Relaxed structures: HgTiN2

In HgTiN2, one N atom in 18 (4-fold site) was replaced by C, O or Si. All runs used one cell of 36 atoms, in which the atoms and the lattice relaxed.

C substituting for N (4-fold site) in HgTiN2 (P3m1), 1 in 18, spin-polarized, relaxed in PBE (VASP):
{"group": "R3m", "cell": {"a": 10.28, "c": 17.378}, "sites": [["C", "3a", 0, 0, 0.3079], ["Hg", "3a", 0, 0, 0.1812], ["Hg", "3a", 0, 0, 0.5056], ["Hg", "3a", 0, 0, 0.8407], ["Hg", "18c", 0.0004, 0.33, 0.1744], ["N", "3a", 0, 0, 0.6399], ["N", "3a", 0, 0, 0.9723], ["N", "9b", 0.1079, 0.554, 0.107], ["N", "9b", 0.1101, 0.2201, 0.1026], ["N", "9b", 0.1111, 0.2221, 0.7706], ["N", "18c", 0.0002, 0.3353, 0.3067], ["Ti", "9b", 0.1074, 0.5537, 0.0021], ["Ti", "9b", 0.1108, 0.2217, 0.6669], ["Ti", "9b", 0.1109, 0.5555, 0.6661]]}

O substituting for N (4-fold site) in HgTiN2 (P3m1), 1 in 18, relaxed in PBE (VASP):
{"group": "R3m", "cell": {"a": 10.298, "c": 17.417}, "sites": [["Hg", "3a", 0, 0, 0.1463], ["Hg", "3a", 0, 0, 0.5079], ["Hg", "3a", 0, 0, 0.8408], ["Hg", "18c", 0.0003, 0.3317, 0.8432], ["N", "3a", 0, 0, 0.6414], ["N", "3a", 0, 0, 0.9747], ["N", "9b", 0.0946, 0.5473, 0.7695], ["N", "9b", 0.1085, 0.5542, 0.1044], ["N", "9b", 0.1104, 0.5552, 0.4375], ["N", "18c", 0.001, 0.3354, 0.9751], ["O", "3a", 0, 0, 0.3129], ["Ti", "9b", 0.1082, 0.5541, 0.6664], ["Ti", "9b", 0.1109, 0.2218, 0.6683], ["Ti", "9b", 0.1109, 0.2218, 0.3359]]}

Si substituting for N (4-fold site) in HgTiN2 (P3m1), 1 in 18, spin-polarized, relaxed in PBE (VASP):
{"group": "R3m", "cell": {"a": 10.52, "c": 17.25}, "sites": [["Hg", "3a", 0, 0, 0.1522], ["Hg", "3a", 0, 0, 0.5057], ["Hg", "3a", 0, 0, 0.8402], ["Hg", "18c", 0.0007, 0.3356, 0.8418], ["N", "3a", 0, 0, 0.6417], ["N", "3a", 0, 0, 0.9756], ["N", "9b", 0.0987, 0.5493, 0.7678], ["N", "9b", 0.1092, 0.5546, 0.1071], ["N", "9b", 0.1093, 0.5547, 0.4411], ["N", "18c", 0.0001, 0.3435, 0.3076], ["Si", "3a", 0, 0, 0.2995], ["Ti", "9b", 0.0707, 0.5353, 0.0054], ["Ti", "9b", 0.1092, 0.5546, 0.6648], ["Ti", "9b", 0.1104, 0.2209, 0.67]]}
